Relaxed structures: TiNbSi4

In TiNbSi4, every Nb atom was replaced by V or W. Each began in the structure of TiNbSi4, and the atoms and the lattice relaxed within its symmetry.

TiVSi4 (F222), relaxed in LDA (VASP):
{"group": "F222", "cell": {"a": 4.628, "b": 7.999, "c": 8.354}, "sites": [["Si", "8f", 0, 0.1639, 0], ["Si", "8i", 0.25, 0.0878, 0.25], ["Ti", "4d", 0.25, 0.25, 0.75], ["V", "4b", 0, 0, 0.5]]}

TiVSi4 (F222), held on the lattice of TiNbSi4, relaxed in LDA (VASP):
{"group": "F222", "cell": {"a": 4.757, "b": 8.212, "c": 8.543}, "sites": [["Si", "8f", 0, 0.1635, 0], ["Si", "8i", 0.25, 0.0886, 0.25], ["Ti", "4d", 0.25, 0.25, 0.75], ["V", "4b", 0, 0, 0.5]]}
